Ag2ZnSiSSe3 (Cc)

Ag2ZnSiSSe3 was built from Ag2CdSiSSe3 (Cm) by replacing Cd by Zn, then rearranging the Ag and Zn atoms into a pattern of space group Cc.

The geometry is from HSE06 (VASP, 450 eV cutoff) under symmetry constraints. Values from r2SCAN (VASP) and the machine-learned potential PET-OMAD-S follow a separate relaxation.

Computing times, on virtual CPUs of a shared Intel Xeon server
Method | k-points | One run
HSE06 (VASP) | 2×2×2 | 4.9 min on 8 CPUs
r2SCAN (VASP) | 4×4×4 | 3.7 min on 8 CPUs
SCAN+rVV10 (VASP) | 4×4×4 | 7.5 min on 6 CPUs
r2SCANh (VASP) | 2×2×2 | 4.6 min on 8 CPUs
PET-OMAD-S | n/a | under 1 s on 1 CPU
One run is the wall time to compute the 16-atom cell from scratch, at fixed geometry with those k-points, plus any analysis of its bands, orbitals and charges, which differs between methods. Semilocal runs correct the energies, forces and stresses of HSE06 (VASP) for a coarse k-mesh, and a single run's time leaves them out.

The formation energy's elemental references include the S8 molecule. The HSE06 k-mesh is coarse, which can put its gap about 0.1 eV off.

Method | Band gap (eV) | Formation energy (eV/atom) | Volume per atom (Å³) | Harmonic-mean electron mass (m_e)
HSE06 | 1.41 | −0.508 | 23.52 | n/a
r2SCAN | 0.83 | −0.478 | 23.22 | 0.154
PET-OMAD-S | n/a | −0.368 | 22.65 | n/a

In HSE06 the gap is direct in this ordered cell; the valence edge is mainly Se p and Ag d. PBEsol in the program VASP disagrees on the band gap, giving 0.31 eV. Local-orbital PBEsol in the program SIESTA disagrees on the band gap, giving 0.39 eV.

At 0 K, PET-OMAD-S finds a vibration that is very soft or unstable. In HSE06 another ordering, of space group P1, lies 26 meV/atom lower.

The crystal is monoclinic (Cc). Its primitive cell in extended XYZ format, in Å:
16
Lattice="-0.0564 -4.1885 -5.4067 -0.0564 4.1885 -5.4067 8.3097 0 0.0168" pbc="T T T"
Si 6.215 0.189 -8.177
Si 2.117 -0.189 -2.779
S 7.973 0.151 -9.399
S 3.874 -0.151 -4
Se 4.365 0.043 -9.517
Se 0.267 -0.043 -4.119
Se 2.042 -2.424 -6.847
Se 6.12 1.987 -6.893
Se 1.965 2.201 -6.901
Se 6.197 -1.764 -6.839
Ag 4.024 1.928 -5.358
Ag 8.179 2.26 -5.35
Ag 2.001 -0.113 -8.227
Ag 6.212 0.113 -2.812
Zn -0.042 -2.128 -5.389
Zn 4.113 -2.06 -5.381